Relaxed structures: TiNb7N8

In TiNb7N8, every Ti atom was replaced by Zr or Hf. Each began in the structure of TiNb7N8, and the atoms and the lattice relaxed within its symmetry.

TiNb7N8 (Cmmm), unstable to distortion according to a learned potential, relaxed in PBEsol (VASP):
{"group": "Cmmm", "cell": {"a": 6.168, "b": 17.469, "c": 3.074}, "sites": [["N", "4e", 0.25, 0.25, 0], ["N", "4g", 0.241, 0, 0], ["N", "4j", 0, 0.1191, 0.5], ["N", "4j", 0, 0.372, 0.5], ["Nb", "2c", 0, 0.5, 0.5], ["Nb", "4j", 0, 0.2444, 0.5], ["Nb", "8p", 0.2478, 0.1239, 0], ["Ti", "2d", 0, 0, 0.5]]}

TiNb7N8 (Cmmm), unstable to distortion according to a learned potential, relaxed in WC (SIESTA):
{"group": "Cmmm", "cell": {"a": 6.201, "b": 17.568, "c": 3.091}, "sites": [["N", "4e", 0.25, 0.25, 0], ["N", "4g", 0.2405, 0, 0], ["N", "4j", 0, 0.1184, 0.5], ["N", "4j", 0, 0.3715, 0.5], ["Nb", "2c", 0, 0.5, 0.5], ["Nb", "4j", 0, 0.2435, 0.5], ["Nb", "8p", 0.2477, 0.1239, 0], ["Ti", "2d", 0, 0, 0.5]]}

ZrNb7N8 (Cmmm), unstable to distortion according to a learned potential, relaxed in PBEsol (VASP):
{"group": "Cmmm", "cell": {"a": 6.218, "b": 17.628, "c": 3.107}, "sites": [["N", "4e", 0.25, 0.25, 0], ["N", "4g", 0.2456, 0.5, 0], ["N", "4j", 0, 0.1257, 0.5], ["N", "4j", 0, 0.3742, 0.5], ["Nb", "2c", 0, 0.5, 0.5], ["Nb", "4j", 0, 0.248, 0.5], ["Nb", "8p", 0.2479, 0.374, 0], ["Zr", "2d", 0, 0, 0.5]]}

ZrNb7N8 (Cmmm), unstable to distortion according to a learned potential, relaxed in WC (SIESTA):
{"group": "Cmmm", "cell": {"a": 6.252, "b": 17.732, "c": 3.126}, "sites": [["N", "4e", 0.25, 0.25, 0], ["N", "4g", 0.2461, 0.5, 0], ["N", "4j", 0, 0.1246, 0.5], ["N", "4j", 0, 0.3735, 0.5], ["Nb", "2c", 0, 0.5, 0.5], ["Nb", "4j", 0, 0.2463, 0.5], ["Nb", "8p", 0.2481, 0.3739, 0], ["Zr", "2d", 0, 0, 0.5]]}

HfNb7N8 (Cmmm), unstable to distortion according to a learned potential, relaxed in PBEsol (VASP):
{"group": "Cmmm", "cell": {"a": 6.211, "b": 17.628, "c": 3.099}, "sites": [["Hf", "2d", 0, 0, 0.5], ["N", "4e", 0.25, 0.25, 0], ["N", "4g", 0.2486, 0, 0], ["N", "4j", 0, 0.1223, 0.5], ["N", "4j", 0, 0.3723, 0.5], ["Nb", "2c", 0, 0.5, 0.5], ["Nb", "4j", 0, 0.2443, 0.5], ["Nb", "8p", 0.2486, 0.3736, 0]]}

HfNb7N8 (Cmmm), unstable to distortion according to a learned potential, relaxed in WC (SIESTA):
{"group": "Cmmm", "cell": {"a": 6.243, "b": 17.743, "c": 3.118}, "sites": [["Hf", "2d", 0, 0, 0.5], ["N", "4e", 0.25, 0.25, 0], ["N", "4g", 0.2483, 0, 0], ["N", "4j", 0, 0.1219, 0.5], ["N", "4j", 0, 0.3721, 0.5], ["Nb", "2c", 0, 0.5, 0.5], ["Nb", "4j", 0, 0.2437, 0.5], ["Nb", "8p", 0.2483, 0.3735, 0]]}
